Relaxed structures: Ir3Si

The amount of Cd in Ir3Si was varied, by putting it in place of one Ir atom (12-fold site) in cells of 32 and 8 atoms. In each cell the atoms and the lattice relaxed.

Ir3Si (I4/mcm), relaxed in r2SCAN+D3(BJ) (our DFT code):
{"group": "I4/mcm", "cell": {"a": 5.221, "c": 7.955}, "sites": [["Ir", "4a", 0, 0, 0.25], ["Ir", "8h", 0.1843, 0.3157, 0.5], ["Si", "4b", 0, 0.5, 0.25]]}

Ir3Si (I4/mcm), relaxed in HSE12s (our DFT code):
{"group": "I4/mcm", "cell": {"a": 5.202, "c": 7.927}, "sites": [["Ir", "4a", 0, 0, 0.25], ["Ir", "8h", 0.1834, 0.3166, 0.5], ["Si", "4b", 0, 0.5, 0.25]]}

Cd substituting for Ir (12-fold site) in Ir3Si (I4/mcm), 4.17% Cd, relaxed in r2SCAN (our DFT code):
{"group": "I422", "cell": {"a": 7.466, "c": 15.923}, "sites": [["Cd", "2b", 0, 0, 0.5], ["Ir", "2a", 0, 0, 0], ["Ir", "4c", 0, 0.5, 0], ["Ir", "4d", 0, 0.5, 0.25], ["Ir", "4e", 0, 0, 0.2519], ["Ir", "16k", 0.0648, 0.2501, 0.8735], ["Ir", "16k", 0.0694, 0.2502, 0.3747], ["Si", "8g", 0.2373, 0.2373, 0], ["Si", "8j", 0.2483, 0.2517, 0.75]]}

Cd substituting for Ir (12-fold site) in Ir3Si (I4/mcm), 4.17% Cd, relaxed in PBEsol (our DFT code):
{"group": "I422", "cell": {"a": 7.429, "c": 15.92}, "sites": [["Cd", "2b", 0, 0, 0.5], ["Ir", "2a", 0, 0, 0], ["Ir", "4c", 0, 0.5, 0], ["Ir", "4d", 0, 0.5, 0.25], ["Ir", "4e", 0, 0, 0.2518], ["Ir", "16k", 0.0642, 0.2501, 0.8736], ["Ir", "16k", 0.068, 0.2503, 0.3747], ["Si", "8g", 0.2381, 0.2381, 0], ["Si", "8j", 0.2486, 0.2514, 0.75]]}

Cd substituting for Ir (12-fold site) in Ir3Si (I4/mcm), 4.17% Cd, relaxed in r2SCAN+D3(BJ) (our DFT code):
{"group": "I422", "cell": {"a": 7.431, "c": 15.881}, "sites": [["Cd", "2b", 0, 0, 0.5], ["Ir", "2a", 0, 0, 0], ["Ir", "4c", 0, 0.5, 0], ["Ir", "4d", 0, 0.5, 0.25], ["Ir", "4e", 0, 0, 0.2518], ["Ir", "16k", 0.0648, 0.2501, 0.8736], ["Ir", "16k", 0.0688, 0.2501, 0.3747], ["Si", "8g", 0.2376, 0.2376, 0], ["Si", "8j", 0.2484, 0.2516, 0.75]]}

Cd substituting for Ir (12-fold site) in Ir3Si (I4/mcm), 4.17% Cd, relaxed in HSE06 (our DFT code):
{"group": "I422", "cell": {"a": 7.425, "c": 15.877}, "sites": [["Cd", "2b", 0, 0, 0.5], ["Ir", "2a", 0, 0, 0], ["Ir", "4c", 0, 0.5, 0], ["Ir", "4d", 0, 0.5, 0.25], ["Ir", "4e", 0, 0, 0.2518], ["Ir", "16k", 0.065, 0.25, 0.8736], ["Ir", "16k", 0.0691, 0.2503, 0.3744], ["Si", "8g", 0.2374, 0.2374, 0], ["Si", "8j", 0.2479, 0.2521, 0.75]]}

Cd substituting for Ir (12-fold site) in Ir3Si (I4/mcm), 4.17% Cd, relaxed in HSE12s (our DFT code):
{"group": "I422", "cell": {"a": 7.407, "c": 15.824}, "sites": [["Cd", "2b", 0, 0, 0.5], ["Ir", "2a", 0, 0, 0], ["Ir", "4c", 0, 0.5, 0], ["Ir", "4d", 0, 0.5, 0.25], ["Ir", "4e", 0, 0, 0.2519], ["Ir", "16k", 0.065, 0.25, 0.8736], ["Ir", "16k", 0.0694, 0.2504, 0.3744], ["Si", "8g", 0.2373, 0.2373, 0], ["Si", "8j", 0.2479, 0.2521, 0.75]]}

Cd substituting for Ir (12-fold site) in Ir3Si (I4/mcm), 16.7% Cd, relaxed in r2SCAN (our DFT code):
{"group": "I422", "cell": {"a": 5.386, "c": 7.893}, "sites": [["Cd", "2a", 0, 0, 0], ["Ir", "2b", 0, 0, 0.5], ["Ir", "8j", 0.1801, 0.3199, 0.25], ["Si", "4c", 0, 0.5, 0]]}

Cd substituting for Ir (12-fold site) in Ir3Si (I4/mcm), 16.7% Cd, relaxed in PBEsol (our DFT code):
{"group": "I422", "cell": {"a": 5.349, "c": 7.907}, "sites": [["Cd", "2a", 0, 0, 0], ["Ir", "2b", 0, 0, 0.5], ["Ir", "8j", 0.1812, 0.3188, 0.25], ["Si", "4c", 0, 0.5, 0]]}

Cd substituting for Ir (12-fold site) in Ir3Si (I4/mcm), 16.7% Cd, relaxed in r2SCAN+D3(BJ) (our DFT code):
{"group": "I422", "cell": {"a": 5.36, "c": 7.869}, "sites": [["Cd", "2a", 0, 0, 0], ["Ir", "2b", 0, 0, 0.5], ["Ir", "8j", 0.1806, 0.3194, 0.25], ["Si", "4c", 0, 0.5, 0]]}

Cd substituting for Ir (12-fold site) in Ir3Si (I4/mcm), 16.7% Cd, relaxed in HSE06 (our DFT code):
{"group": "I422", "cell": {"a": 5.351, "c": 7.891}, "sites": [["Cd", "2a", 0, 0, 0], ["Ir", "2b", 0, 0, 0.5], ["Ir", "8j", 0.1804, 0.3196, 0.25], ["Si", "4c", 0, 0.5, 0]]}

Cd substituting for Ir (12-fold site) in Ir3Si (I4/mcm), 16.7% Cd, relaxed in HSE12s (our DFT code):
{"group": "I422", "cell": {"a": 5.342, "c": 7.859}, "sites": [["Cd", "2a", 0, 0, 0], ["Ir", "2b", 0, 0, 0.5], ["Ir", "8j", 0.1803, 0.3197, 0.25], ["Si", "4c", 0, 0.5, 0]]}

Cd substituting for Ir (12-fold site) in Ir3Si (I4/mcm), 16.7% Cd, relaxed in LDA (SIESTA):
{"group": "I422", "cell": {"a": 5.324, "c": 7.879}, "sites": [["Cd", "2a", 0, 0, 0], ["Ir", "2b", 0, 0, 0.5], ["Ir", "8j", 0.182, 0.318, 0.25], ["Si", "4c", 0, 0.5, 0]]}
